Trigonal HgAsP from first principles

The starting structure is a calculated one from the Alexandria database (agm002120660).

We optimised the atoms and lattice with plane-wave PBEsol in VASP, keeping the symmetry. We then ran r2SCAN (VASP) and SCAN+rVV10 (VASP) on the result. For comparison we relaxed it with the machine-learned potential MACE-MPA-0.

Computing times, on virtual CPUs of a shared Intel Xeon server
Method | k-points | One run
PBEsol (VASP) | 13×13×13 | 63 s on 1 CPU
r2SCAN (VASP) | 13×13×13 | 6.4 min on 1 CPU
SCAN+rVV10 (VASP) | 13×13×13 | 6 min on 1 CPU
HSE06 (VASP) | 12×12×12 | 14 min on 16 CPUs
RPA@r2SCAN (VASP) | n/a | 47 min on 16 CPUs
MACE-MPA-0 | n/a | under 1 s on 1 CPU
One run is the wall time to compute the 3-atom cell from scratch, at fixed geometry with those k-points, plus any analysis of its bands, orbitals and charges, which differs between methods. HSE06 (VASP) takes its exact exchange from every second k-point along each axis. The RPA's time for a cell covers about twenty starts of its program, on the primitive cell and several k-meshes, which count as one run.

Spin-orbit coupling is left out of the properties listed below, though the crystal holds Hg. The formation energy's elemental references include orthorhombic P. SCAN+rVV10 is the meta-GGA SCAN with nonlocal correlation for dispersion forces. SCAN+rVV10 typically makes a semiconductor's gap 0.8 eV too narrow. The density of states is a broadened average over interpolated bands, and can be 20% or more from the value at the Fermi level itself.

data_HgAsP
_symmetry_space_group_name_H-M 'R3m'
_symmetry_Int_Tables_number 160
_cell_length_a 3.396
_cell_length_b 3.396
_cell_length_c 21.403
_cell_angle_alpha 90
_cell_angle_beta 90
_cell_angle_gamma 120
loop_
_atom_site_label
_atom_site_fract_x
_atom_site_fract_y
_atom_site_fract_z
P1 0 0 0.2037
As1 0 0 0.4747
Hg1 0 0 0.9986

Band gap (eV): PBEsol gives 0.00, r2SCAN gives 0.30, SCAN+rVV10 gives 0.28
Formation energy (eV/atom): PBEsol gives 0.086, MACE-MPA-0 gives 0.037
Volume per atom (Å³): PBEsol gives 23.75, MACE-MPA-0 gives 27.53
Bulk modulus (GPa): MACE-MPA-0 gives 21
Density of states within 0.4 eV of E_F (states/eV per atom): PBEsol gives 0.09

It has no band gap in PBEsol.

At 0 K, MACE-MPA-0 finds no imaginary vibration in a supercell of 48 atoms. In PBEsol it is unstable against its elements. The RPA's numerical error is about 5 meV per atom in a crystal with a clear gap and 15 in one without, or at times three times that, so it doesn't resolve smaller differences. In RPA@r2SCAN (VASP), at the PBEsol geometry and so with some strain energy, this crystal's formation energy from the elements is 0.051 eV/atom.